Ag2CuSbTe4 (I-4)

This crystal was built from Ag2CuPTe4 (I-4) by replacing P by Sb.

Our DFT code relaxed the cell in r2SCAN, with our DFT code's soft PAW datasets, plane waves to 500 eV, Gaussian smearing of 0.1 eV. That geometry also served for optB86b-vdW (VASP). A copy was also relaxed with PBEsol (our DFT code) and the machine-learned potential PET-MAD-S 1.6.

Computing times, on virtual CPUs of a shared AMD EPYC server
Method | k-points | One run
r2SCAN (our DFT code) | 8×8×8 | 3.7 min on 1 CPU
r2SCAN (VASP) | 8×8×8 | not given
PBEsol (our DFT code) | 8×8×8 | 2.6 min on 1 CPU
optB86b-vdW (VASP) | 8×8×8 | not given
LAK (VASP) | 8×8×8 | not given
PET-MAD-S 1.6 | n/a | under 1 s on 1 CPU
One run is the wall time to compute the 8-atom cell from scratch, at fixed geometry with those k-points, plus any analysis of its bands, orbitals and charges, which differs between methods.

The density of states is a broadened average over interpolated bands, and can be 20% or more from the value at the Fermi level itself.

The crystal is tetragonal (I-4). Its primitive cell in JSON:
{"lattice_angstrom": [[-3.1911, 3.1911, 6.1477], [3.1911, -3.1911, 6.1477], [3.1911, 3.1911, -6.1477]], "species": ["Sb", "Cu", "Ag", "Ag", "Te", "Te", "Te", "Te"], "fractional": [[0.75, 0.25, 0.5], [0.5, 0.5, 0.0], [0.0, 0.0, 0.0], [0.25, 0.75, 0.5], [0.3782, 0.8498, 0.9984], [0.1502, 0.1486, 0.5284], [0.8514, 0.3798, 0.0016], [0.6202, 0.6218, 0.4716]]}

At 0 K, PET-MAD-S 1.6 finds no imaginary vibration in a supercell of 64 atoms.

Formation energy (eV/atom): r2SCAN gives −0.071, PBEsol gives 0.012, PET-MAD-S 1.6 gives −0.063
Volume per atom (Å³): r2SCAN gives 31.30, PBEsol gives 30.24, PET-MAD-S 1.6 gives 31.52
Bulk modulus (GPa): PET-MAD-S 1.6 gives 42
Density of states at E_F (states/eV per atom): r2SCAN gives 0.16, PBEsol gives 0.28, optB86b-vdW gives 0.24

It has no band gap in r2SCAN.